Hf2ZrTi3N6 (C2/m)

This crystal was derived from HfTiN2 (R-3m) by replacing 33.3% of the Hf by Zr in an ordered pattern.

We optimised the atoms and lattice with plane-wave r2SCAN in our DFT code, keeping the symmetry. For comparison we relaxed it with the hybrid HSE06 (our DFT code) and PBEsol (our DFT code).

Computing times, on virtual CPUs of a shared AMD EPYC server
Method | k-points | One run
r2SCAN (our DFT code) | 6×7×7 | 1.7 min on 1 CPU
r2SCAN (VASP) | 6×7×7 | not given
PBEsol (our DFT code) | 6×7×7 | 61 s on 1 CPU
SCAN+rVV10 (VASP) | 6×7×7 | not given
r2SCAN+rVV10 (our DFT code) | 6×7×7 | 76 s on 1 CPU
HISS (our DFT code) | 6×7×7 | 66 s on 6 CPUs
HSE06 (our DFT code) | 6×7×7 | 65 s on 6 CPUs
One run is the wall time to compute the 12-atom cell from scratch, at fixed geometry with those k-points, plus any analysis of its bands, orbitals and charges, which differs between methods.

HSE06 tends to make a metal's bands too wide and its moments too large, so a GGA is often nearer to measurement. The density of states is a broadened average over interpolated bands, and can be 20% or more from the value at the Fermi level itself.

The crystal is monoclinic (C2/m). Its primitive cell in POSCAR format:
Hf2ZrTi3N6
1.0
0 -1.8042 5.048
-4.6865 2.7057 -0.0002
-4.6865 -2.7057 0.0002
N Ti Zr Hf
6 3 1 2
Direct
0.7384 0.2509 0.7491
0.7394 0.5751 0.0869
0.7394 0.9131 0.4249
0.2616 0.7491 0.2509
0.2606 0.0869 0.5751
0.2606 0.4249 0.9131
0.5 0.8335 0.8335
0.5 0.1665 0.1665
0.5 0.5 0.5
0 0 0
0 0.3335 0.3335
0 0.6665 0.6665

Property | r2SCAN | HSE06 | PBEsol
Formation energy (eV/atom) | −1.895 | −1.774 | −1.877
Volume per atom (Å³) | 10.67 | 10.52 | 10.45
Bulk modulus (GPa) | n/a | n/a | 279
Density of states within 0.4 eV of E_F (states/eV per atom) | 0.39 | 0.32 | 0.38
Shear modulus (GPa) | n/a | n/a | 175
Debye temperature from elasticity (K) | n/a | n/a | 668

It has no band gap in r2SCAN, and the states at the Fermi level are mainly Ti d. It has none in HISS or HSE06 either.

At 0 K, r2SCAN finds no imaginary vibration at the zone centre, though HSE06 finds it unstable, with imaginary vibration at the zone centre (down to 97i cm⁻¹).